Relaxed structures: CsTlCu2Cl4

In CsTlCu2Cl4, every Cl atom was replaced by F, Br or I. Each began in the structure of CsTlCu2Cl4, and the atoms and the lattice relaxed within its symmetry.

CsTlCu2Cl4 (I222), relaxed in PBEsol (VASP):
{"group": "I222", "cell": {"a": 7.362, "b": 7.929, "c": 8.095}, "sites": [["Cl", "8k", 0.2033, 0.3182, 0.7938], ["Cs", "2a", 0, 0, 0], ["Cu", "4j", 0, 0.5, 0.1657], ["Tl", "2c", 0, 0, 0.5]]}

CsTlCu2Cl4 (I222), relaxed in HSE06 (VASP) (doubtful: it relaxed to a cell whose proportions differ from the given one's by over 8%):
{"group": "I222", "cell": {"a": 7.568, "b": 8.03, "c": 8.795}, "sites": [["Cl", "8k", 0.2082, 0.3234, 0.7838], ["Cs", "2a", 0, 0, 0], ["Cu", "4j", 0, 0.5, 0.2112], ["Tl", "2c", 0, 0, 0.5]]}

CsTlCu2F4 (I222), relaxed in PBEsol (VASP):
{"group": "I222", "cell": {"a": 6.124, "b": 6.835, "c": 7.517}, "sites": [["Cs", "2a", 0, 0, 0], ["Cu", "4j", 0, 0.5, 0.183], ["F", "8k", 0.2089, 0.3128, 0.7904], ["Tl", "2c", 0, 0, 0.5]]}

CsTlCu2F4 (I222), relaxed in HSE06 (VASP):
{"group": "I222", "cell": {"a": 6.5, "b": 6.838, "c": 7.79}, "sites": [["Cs", "2a", 0, 0, 0], ["Cu", "4j", 0, 0.5, 0.209], ["F", "8k", 0.2125, 0.3255, 0.7866], ["Tl", "2c", 0, 0, 0.5]]}

CsTlCu2Br4 (I222), relaxed in HSE06 (VASP) (doubtful: it relaxed to a cell whose proportions differ from the given one's by over 8%):
{"group": "I222", "cell": {"a": 7.879, "b": 8.406, "c": 9.1}, "sites": [["Br", "8k", 0.2122, 0.32, 0.7851], ["Cs", "2a", 0, 0, 0], ["Cu", "4j", 0, 0.5, 0.2082], ["Tl", "2c", 0, 0, 0.5]]}

CsTlCu2I4 (I222), relaxed in PBEsol (VASP):
{"group": "I222", "cell": {"a": 8.161, "b": 8.705, "c": 8.844}, "sites": [["Cs", "2a", 0, 0, 0], ["Cu", "4h", 0, 0.1449, 0.5], ["I", "8k", 0.2083, 0.2042, 0.3147], ["Tl", "2d", 0, 0.5, 0]]}

CsTlCu2I4 (I222), relaxed in HSE06 (VASP):
{"group": "I222", "cell": {"a": 8.421, "b": 9.201, "c": 9.313}, "sites": [["Cs", "2a", 0, 0, 0], ["Cu", "4j", 0, 0.5, 0.1592], ["I", "8k", 0.2092, 0.3211, 0.8043], ["Tl", "2c", 0, 0, 0.5]]}

CsTlCu2Br4 (I222), held on the lattice of CsTlCu2Cl4, relaxed in r2SCAN (VASP):
{"group": "I222", "cell": {"a": 7.509, "b": 8.009, "c": 8.12}, "sites": [["Br", "8k", 0.2071, 0.3055, 0.779], ["Cs", "2a", 0, 0, 0], ["Cu", "4j", 0, 0.5, 0.1618], ["Tl", "2c", 0, 0, 0.5]]}

CsTlCu2Br4 (I222), held on the lattice of CsTlCu2Cl4, relaxed in PBEsol (VASP):
{"group": "I222", "cell": {"a": 7.362, "b": 7.931, "c": 8.096}, "sites": [["Br", "8k", 0.2097, 0.3039, 0.7807], ["Cs", "2a", 0, 0, 0], ["Cu", "4j", 0, 0.5, 0.1606], ["Tl", "2c", 0, 0, 0.5]]}
